Relaxed structures: MoN

In MoN, one Mo atom in 16 (site 1 of 2) was replaced by Mn, Ru or W. All runs used one cell of 32 atoms, in which the atoms and the lattice relaxed.

Mn substituting for Mo (site 1 of 2) in MoN (P63/mmc), 1 in 16, spin-polarized, relaxed in PBE (VASP):
{"group": "P-6m2", "cell": {"a": 5.714, "c": 11.377}, "sites": [["Mn", "1a", 0, 0, 0], ["Mo", "1b", 0, 0, 0.5], ["Mo", "2g", 0, 0, 0.2445], ["Mo", "3j", 0.0014, 0.5007, 0], ["Mo", "3k", 0.5001, 0.0001, 0.5], ["Mo", "6n", 0.5032, 0.0064, 0.249], ["N", "2h", "1/3", "2/3", 0.3779], ["N", "2i", "2/3", "1/3", 0.1179], ["N", "6n", 0.1672, 0.3345, 0.1239], ["N", "6n", 0.3336, 0.1668, 0.3803]]}

Ru substituting for Mo (site 1 of 2) in MoN (P63/mmc), 1 in 16, relaxed in PBE (VASP):
{"group": "Amm2", "cell": {"a": 11.389, "b": 5.722, "c": 9.967}, "sites": [["Mo", "2a", 0, 0, 0.498], ["Mo", "2a", 0, 0, 0.9999], ["Mo", "2b", 0.5, 0, 0.5038], ["Mo", "4c", 0.2503, 0, 0.4983], ["Mo", "4c", 0.2555, 0, 0.9943], ["Mo", "4d", 0, 0.2493, 0.7497], ["Mo", "4e", 0.5, 0.2426, 0.756], ["Mo", "8f", 0.2503, 0.2395, 0.2488], ["N", "4c", 0.1182, 0, 0.1665], ["N", "4c", 0.1212, 0, 0.6663], ["N", "4c", 0.3678, 0, 0.8277], ["N", "4c", 0.3809, 0, 0.3355], ["N", "8f", 0.1195, 0.2495, 0.9164], ["N", "8f", 0.3741, 0.2427, 0.5864], ["Ru", "2b", 0.5, 0, 0.0354]]}

W substituting for Mo (site 1 of 2) in MoN (P63/mmc), 1 in 16, relaxed in PBE (VASP):
{"group": "P-6m2", "cell": {"a": 5.724, "c": 11.415}, "sites": [["Mo", "1b", 0, 0, 0.5], ["Mo", "2g", 0, 0, 0.2514], ["Mo", "3j", 0.5005, 0.001, 0], ["Mo", "3k", 0.0003, 0.5002, 0.5], ["Mo", "6n", 0.0005, 0.5003, 0.2503], ["N", "2h", "1/3", "2/3", 0.3796], ["N", "2i", "2/3", "1/3", 0.1214], ["N", "6n", 0.1656, 0.3312, 0.1196], ["N", "6n", 0.3337, 0.1668, 0.3792], ["W", "1a", 0, 0, 0]]}
